Computed properties of BaIn4Ge3 (P4/mmm)

This crystal was built from BaIn4Si3 (P4/mmm; itself made from BaMg4Si3 by substitution) by replacing Si by Ge.

How was it computed?
Structure relaxed by PBE in the program VASP.

Computing times, on virtual CPUs of a shared server
Method | k-points | One run
PBE (VASP) | 8×8×4 | 3.4 min on 2 CPUs
One run is the wall time to compute the 8-atom cell from scratch, at fixed geometry with those k-points, plus any analysis of its bands, orbitals and charges, which differs between methods.

The density of states is a broadened average over interpolated bands, and can be 20% or more from the value at the Fermi level itself.

Where are the atoms?
{"space_group": "P4/mmm (No. 123)", "abc_angstrom": [4.708, 4.708, 10.05], "angles": [90, 90, 90], "sites": [["Ge", "1b", 0, 0, 0.5], ["Ge", "2h", 0.5, 0.5, 0.1289], ["In", "4i", 0, 0.5, 0.3137], ["Ba", "1a", 0, 0, 0]]}

What does the calculation predict?
Formation energy (eV/atom): PBE gives −0.124
Volume per atom (Å³): PBE gives 27.85
Density of states at E_F (states/eV per atom): PBE gives 0.50

It has no band gap in PBE. Local-orbital LDA in the program SIESTA disagrees on the volume per atom, giving 25.49 Å³. The machine-learned potential PET-OMAD-S has no result, as it relaxes the parent to another structure.